CaPtBr6 (R-3)

This crystal was modelled from NiPtF6 (R-3) by replacing F by Br, then replacing Ni by Ca.

Method
r2SCAN: meta-GGA DFT, gave the structure
HSE06: hybrid DFT, relaxed for itself
PBEsol: plane-wave DFT, relaxed for itself

Computing times, on virtual CPUs of a shared AMD EPYC server
Method | k-points | One run
r2SCAN | 7×7×7 | 90 s on 1 CPU
PBEsol | 7×7×7 | 51 s on 1 CPU
r2SCAN (second run) | 7×7×7 | 47 s on 1 CPU
HSE06 | 7×7×7 | 50 s on 8 CPUs
One run is the wall time to compute the 8-atom cell from scratch, at fixed geometry with those k-points, plus any analysis of its bands, orbitals and charges, which differs between methods.

Spin-orbit coupling is left out of the properties listed below, though the crystal holds Pt. The formation energy's elemental references include the Br2 molecule.

Structure
The crystal is trigonal (R-3). Its primitive cell in JSON:
{"lattice_angstrom": [[-3.3152, 6.1427, 1.914], [3.3152, 6.1427, 1.914], [0.0, 6.1427, -3.828]], "species": ["Br", "Br", "Br", "Br", "Br", "Br", "Ca", "Pt"], "fractional": [[0.1007, 0.4526, 0.7143], [0.8993, 0.5474, 0.2857], [0.4526, 0.7143, 0.1007], [0.5474, 0.2857, 0.8993], [0.7143, 0.1007, 0.4526], [0.2857, 0.8993, 0.5474], [0.0, 0.0, 0.0], [0.5, 0.5, 0.5]]}

Stability
At 0 K, r2SCAN finds no imaginary vibration at the zone centre.

Properties
Property | Method and value
Band gap (eV) | r2SCAN gives 1.47, HSE06 gives 2.43, PBEsol gives 1.18
Formation energy (eV/atom) | r2SCAN gives −1.155, HSE06 gives −1.040, PBEsol gives −1.034
Volume per atom (Å³) | r2SCAN gives 29.23, HSE06 gives 29.70, PBEsol gives 27.95
Bulk modulus (GPa) | PBEsol gives 27
Harmonic-mean electron mass (m_e) | r2SCAN gives 2.123, HSE06 gives 2.139, PBEsol gives 1.804

In r2SCAN the gap is indirect; the valence edge is mainly Br p; the conduction edge is mainly Br p and Pt d.